Relaxed structures: Hg2ZnO3

One point defect at a time was put into Hg2ZnO3: O vacancy (2-fold site); Zn vacancy; Hg-on-Zn antisite. The perfect cell has 36 atoms. Its lattice was held, and the atoms relaxed.

Hg2ZnO3 (Cmc21), relaxed in PBEsol:
{"group": "Cmc2_1", "cell": {"a": 10.549, "b": 6.252, "c": 5.543}, "sites": [["Hg", "8b", 0.1603, 0.1653, 0.9966], ["O", "4a", 0, 0.3735, 0.8647], ["O", "8b", 0.151, 0.1828, 0.4174], ["Zn", "4a", 0, 0.3434, 0.5111]]}

A neutral O vacancy (2-fold site) in Hg2ZnO3 (Cmc21), 36-atom cell, relaxed in r2SCAN:
35
Lattice="-5.314 3.131 -5.5445 5.314 3.131 -5.5445 0 -6.262 -5.5445" pbc="T T T"
Zn 0 2.11 -13.962
Hg -1.759 -1.053 -13.901
Hg 1.759 -1.053 -13.901
O 0 3.879 -13.133
Zn 0 -1.851 -11.297
Zn 0 4.06 -11.169
Hg -1.812 1.124 -11.081
Hg 1.812 1.124 -11.081
Hg -3.571 -2.194 -11.009
Hg 3.571 -2.194 -11.009
O -1.613 -1.131 -10.604
O 1.613 -1.131 -10.604
O 0 2.268 -10.37
Zn 0 2.138 -8.408
Hg -3.591 1.998 -8.344
Hg 3.591 1.998 -8.344
Hg -1.7 -0.977 -8.229
Hg 1.7 -0.977 -8.229
Zn 0 -4.218 -8.097
O -3.702 -2.018 -7.911
O 3.702 -2.018 -7.911
O -1.584 1.168 -7.805
O 1.584 1.168 -7.805
O 0 -2.381 -7.611
O 0 3.934 -7.614
Zn 0 -2.159 -5.611
Hg -1.356 1.312 -5.398
Hg 1.356 1.312 -5.398
O -3.594 1.842 -5.159
O 3.594 1.842 -5.159
O -1.556 -1.083 -5.127
O 1.556 -1.083 -5.127
O 0 -3.984 -4.857
O -1.615 1.076 -2.29
O 1.615 1.076 -2.29

A neutral O vacancy (2-fold site) in Hg2ZnO3 (Cmc21), 36-atom cell, relaxed in PBEsol:
35
Lattice="-5.2743 3.1261 -5.5429 5.2743 3.1261 -5.5429 0 -6.2522 -5.5429" pbc="T T T"
Hg -1.729 -1.021 -13.912
Hg 1.729 -1.021 -13.912
Zn 0 2.115 -13.948
O 0 3.884 -13.126
Zn 0 -1.86 -11.293
Zn 0 4.048 -11.165
Hg -1.793 1.095 -11.069
Hg 1.793 1.095 -11.069
Hg -3.561 -2.185 -11.041
Hg 3.561 -2.185 -11.041
O -1.608 -1.137 -10.581
O 1.608 -1.137 -10.581
O 0 2.265 -10.352
Hg -3.56 1.999 -8.359
Hg 3.56 1.999 -8.359
Zn 0 2.132 -8.393
Zn 0 -4.226 -8.184
Hg -1.671 -0.976 -8.225
Hg 1.671 -0.976 -8.225
O -3.668 -2.004 -7.878
O 3.668 -2.004 -7.878
O -1.576 1.159 -7.768
O 1.576 1.159 -7.768
O 0 -2.401 -7.614
O 0 3.93 -7.612
Zn 0 -2.162 -5.619
Hg -1.355 1.302 -5.391
Hg 1.355 1.302 -5.391
O -3.566 1.851 -5.151
O 3.566 1.851 -5.151
O -1.548 -1.074 -5.128
O 1.548 -1.074 -5.128
O 0 -3.973 -4.842
O -1.619 1.073 -2.304
O 1.619 1.073 -2.304

A neutral Zn vacancy in Hg2ZnO3 (Cmc21), 36-atom cell, spin-polarized, relaxed in r2SCAN:
35
Lattice="-5.314 3.131 -5.5445 5.314 3.131 -5.5445 0 -6.262 -5.5445" pbc="T T T"
Hg -1.79 -0.896 -13.868
Hg 1.79 -0.896 -13.868
Zn 0 2.149 -13.851
O 0 3.911 -13.03
Zn 0 -2.098 -11.282
Hg -3.665 -1.95 -11.246
Hg 3.665 -1.95 -11.246
Zn 0 4.142 -11.031
Hg -1.645 1.026 -10.857
Hg 1.645 1.026 -10.857
O -1.595 -1.199 -10.619
O 1.595 -1.199 -10.619
O 0 2.401 -10.202
Hg -1.656 -1.19 -8.228
Hg 1.656 -1.19 -8.228
Hg -3.583 2.005 -8.164
Hg 3.583 2.005 -8.164
O -1.609 1.035 -8.061
O 1.609 1.035 -8.061
Zn 0 2.168 -8.106
O -3.733 -1.936 -7.737
O 3.733 -1.936 -7.737
O 0 4.122 -7.746
O 0 -2.322 -7.447
O 0 2.228 -5.833
Zn 0 -2.106 -5.523
Hg -1.753 1.014 -5.409
Hg 1.753 1.014 -5.409
O -3.704 2.063 -5.144
O 3.704 2.063 -5.144
O -1.622 -1.146 -5.024
O 1.622 -1.146 -5.024
O 0 -3.909 -4.719
O -1.781 1.017 -2.389
O 1.781 1.017 -2.389

A neutral Zn vacancy in Hg2ZnO3 (Cmc21), 36-atom cell, spin-polarized, relaxed in PBEsol:
35
Lattice="-5.2743 3.1261 -5.5429 5.2743 3.1261 -5.5429 0 -6.2522 -5.5429" pbc="T T T"
Hg -1.768 -0.895 -13.894
Hg 1.768 -0.895 -13.894
Zn 0 2.144 -13.821
O 0 3.919 -13.028
Zn 0 -2.101 -11.285
Hg -3.653 -1.924 -11.265
Hg 3.653 -1.924 -11.265
Zn 0 4.135 -11.037
Hg -1.623 1 -10.845
Hg 1.623 1 -10.845
O -1.587 -1.215 -10.585
O 1.587 -1.215 -10.585
O 0 2.403 -10.19
Hg -1.639 -1.201 -8.221
Hg 1.639 -1.201 -8.221
Hg -3.555 2.032 -8.176
Hg 3.555 2.032 -8.176
O -1.611 1.016 -8.081
O 1.611 1.016 -8.081
Zn 0 2.157 -8.111
O -3.702 -1.945 -7.694
O 3.702 -1.945 -7.694
O 0 4.116 -7.736
O 0 -2.333 -7.419
O 0 2.208 -5.88
Zn 0 -2.094 -5.501
Hg -1.76 1.006 -5.459
Hg 1.76 1.006 -5.459
O -3.674 2.074 -5.135
O 3.674 2.074 -5.135
O -1.622 -1.131 -5.009
O 1.622 -1.131 -5.009
O 0 -3.898 -4.689
O -1.755 1.035 -2.375
O 1.755 1.035 -2.375
